Crystal record: LuPdSi (P63/mmc)

This crystal was derived from LaPdSi (P63/mmc) by replacing La by Lu.

r2SCAN: meta-GGA DFT (our DFT code), gave the structure
PBEsol: plane-wave DFT (our DFT code), relaxed for itself

Computing times, on virtual CPUs of a shared Intel Xeon server
Method | k-points | One run
r2SCAN (our DFT code) | 9×9×4 | 66 s on 1 CPU
r2SCAN (VASP) | 9×9×4 | not given
PBEsol (our DFT code) | 9×9×4 | 43 s on 1 CPU
LAK (VASP) | 9×9×4 | not given
HSE06 (our DFT code) | 7×7×3 | 81 s on 2 CPUs
One run is the wall time to compute the 6-atom cell from scratch, at fixed geometry with those k-points, plus any analysis of its bands, orbitals and charges, which differs between methods.

The cell's proportions changed by 28% as it relaxed. A machine-learned potential finds that this structure, once disturbed, distorts and gains at least 61 meV per atom. The plasma energy is the unscreened one, from the bands' slopes on the Fermi surface, which was sampled on a fine grid of its own, and not on the k-mesh. It is not the plasmon's energy, which is shifted by transitions between bands. Among metals that have been measured, Drude fits to optical data mostly come within 10% of such values for simple and noble metals. They are up to about 40% lower for transition metals and their compounds, and lower still for strongly correlated ones. The mean over directions is a root mean square, and can be far from the value in any one direction: here the values in the basal plane and along c differ by a factor of up to 1.5. The product ρλ of resistivity and mean free path follows from the Fermi surface alone, which was sampled on a fine grid of its own, and not on the k-mesh. It assumes one mean free path λ for all electrons, and gives neither ρ nor λ by itself. The smaller it is, the less resistivity a thin film's or wire's surfaces add. As a guide to real films it is rough: among metals that have been measured, fits to resistivity against thickness match it for some, and are larger for most, at times tenfold. The mean over directions is a harmonic one, and can be far from the value in any one direction: here the values in the basal plane and along c differ by a factor of up to 2.5.

data_LuPdSi
_symmetry_space_group_name_H-M 'P63/mmc'
_symmetry_Int_Tables_number 194
_cell_length_a 4.259
_cell_length_b 4.259
_cell_length_c 6.956
_cell_angle_alpha 90
_cell_angle_beta 90
_cell_angle_gamma 120
loop_
_atom_site_label
_atom_site_fract_x
_atom_site_fract_y
_atom_site_fract_z
Si1 0.6667 0.3333 0.25
Pd1 0.3333 0.6667 0.25
Lu1 0 0 0

Method | Formation energy (eV/atom) | Volume per atom (Å³) | Drude plasma energy (mean over directions), in eV | Resistivity times mean free path, ρλ (mean over directions), in 10⁻¹⁶ Ω m²
r2SCAN | −0.945 | 18.21 | 5.51 | 11.0
PBEsol | −0.945 | 17.65 | 5.45 | 11.2

It has no band gap in r2SCAN, and the states at the Fermi level are mainly Si p, Lu d and Pd d.

At 0 K, N12 in the program VASP finds it unstable, with imaginary vibration at the zone centre (down to 58i cm⁻¹).